Relaxed structures: LiLaOS

In LiLaOS, every La atom was replaced by Y or Lu. Each began in the structure of LiLaOS, and the atoms and the lattice relaxed within its symmetry.

LiLaOS (P4/nmm), relaxed in r2SCAN (VASP):
{"group": "P4/nmm", "origin": 2, "cell": {"a": 4.01, "c": 8.74}, "sites": [["La", "2c", 0.25, 0.25, 0.6427], ["Li", "2a", 0.25, 0.75, 0], ["O", "2b", 0.25, 0.75, 0.5], ["S", "2c", 0.25, 0.25, 0.1608]]}

LiLaOS (P4/nmm), relaxed in AM05 (Quantum ESPRESSO):
{"group": "P4/nmm", "origin": 2, "cell": {"a": 3.983, "c": 8.685}, "sites": [["La", "2c", 0.25, 0.25, 0.6428], ["Li", "2a", 0.25, 0.75, 0], ["O", "2b", 0.25, 0.75, 0.5], ["S", "2c", 0.25, 0.25, 0.1632]]}

LiLaOS (P4/nmm), relaxed in r2SCAN+rVV10 (VASP):
{"group": "P4/nmm", "origin": 2, "cell": {"a": 4.002, "c": 8.694}, "sites": [["La", "2c", 0.25, 0.25, 0.6435], ["Li", "2a", 0.25, 0.75, 0], ["O", "2b", 0.25, 0.75, 0.5], ["S", "2c", 0.25, 0.25, 0.1614]]}

LiLaOS (P4/nmm), relaxed in optB88-vdW (SIESTA):
{"group": "P4/nmm", "origin": 2, "cell": {"a": 4.028, "c": 8.76}, "sites": [["La", "2c", 0.25, 0.25, 0.644], ["Li", "2a", 0.25, 0.75, 0], ["O", "2b", 0.25, 0.75, 0.5], ["S", "2c", 0.25, 0.25, 0.1631]]}

LiYOS (P4/nmm), relaxed in PBEsol (VASP):
{"group": "P4/nmm", "origin": 2, "cell": {"a": 3.796, "c": 8.454}, "sites": [["Li", "2a", 0.25, 0.75, 0], ["O", "2b", 0.25, 0.75, 0.5], ["S", "2c", 0.25, 0.25, 0.1744], ["Y", "2c", 0.25, 0.25, 0.6329]]}

LiYOS (P4/nmm), relaxed in AM05 (Quantum ESPRESSO):
{"group": "P4/nmm", "origin": 2, "cell": {"a": 3.805, "c": 8.498}, "sites": [["Li", "2a", 0.25, 0.75, 0], ["O", "2b", 0.25, 0.75, 0.5], ["S", "2c", 0.25, 0.25, 0.1743], ["Y", "2c", 0.25, 0.25, 0.6319]]}

LiYOS (P4/nmm), relaxed in r2SCAN+rVV10 (VASP):
{"group": "P4/nmm", "origin": 2, "cell": {"a": 3.818, "c": 8.508}, "sites": [["Li", "2a", 0.25, 0.75, 0], ["O", "2b", 0.25, 0.75, 0.5], ["S", "2c", 0.25, 0.25, 0.1729], ["Y", "2c", 0.25, 0.25, 0.6324]]}

LiLuOS (P4/nmm), relaxed in PBEsol (VASP):
{"group": "P4/nmm", "origin": 2, "cell": {"a": 3.738, "c": 8.4}, "sites": [["Li", "2a", 0.25, 0.75, 0], ["Lu", "2c", 0.25, 0.25, 0.6317], ["O", "2b", 0.25, 0.75, 0.5], ["S", "2c", 0.25, 0.25, 0.1778]]}

LiLuOS (P4/nmm), relaxed in r2SCAN+rVV10 (VASP):
{"group": "P4/nmm", "origin": 2, "cell": {"a": 3.756, "c": 8.434}, "sites": [["Li", "2a", 0.25, 0.75, 0], ["Lu", "2c", 0.25, 0.25, 0.6313], ["O", "2b", 0.25, 0.75, 0.5], ["S", "2c", 0.25, 0.25, 0.1765]]}

LiLuOS (P4/nmm), relaxed in optB88-vdW (SIESTA):
{"group": "P4/nmm", "origin": 2, "cell": {"a": 3.782, "c": 8.528}, "sites": [["Li", "2a", 0.25, 0.75, 0], ["Lu", "2c", 0.25, 0.25, 0.6313], ["O", "2b", 0.25, 0.75, 0.5], ["S", "2c", 0.25, 0.25, 0.1783]]}

LiLuOS (P4/nmm), held on the lattice of LiLaOS, relaxed in r2SCAN (VASP):
{"group": "P4/nmm", "origin": 2, "cell": {"a": 4.01, "c": 8.739}, "sites": [["Li", "2a", 0.25, 0.75, 0], ["Lu", "2c", 0.25, 0.25, 0.6165], ["O", "2b", 0.25, 0.75, 0.5], ["S", "2c", 0.25, 0.25, 0.1763]]}

LiLuOS (P4/nmm), held on the lattice of LiLaOS, relaxed in PBEsol (VASP):
{"group": "P4/nmm", "origin": 2, "cell": {"a": 3.974, "c": 8.628}, "sites": [["Li", "2a", 0.25, 0.75, 0], ["Lu", "2c", 0.25, 0.25, 0.6179], ["O", "2b", 0.25, 0.75, 0.5], ["S", "2c", 0.25, 0.25, 0.1783]]}

LiLuOS (P4/nmm), held on the lattice of LiLaOS, relaxed in r2SCAN+rVV10 (VASP):
{"group": "P4/nmm", "origin": 2, "cell": {"a": 4.002, "c": 8.694}, "sites": [["Li", "2a", 0.25, 0.75, 0], ["Lu", "2c", 0.25, 0.25, 0.6176], ["O", "2b", 0.25, 0.75, 0.5], ["S", "2c", 0.25, 0.25, 0.1773]]}
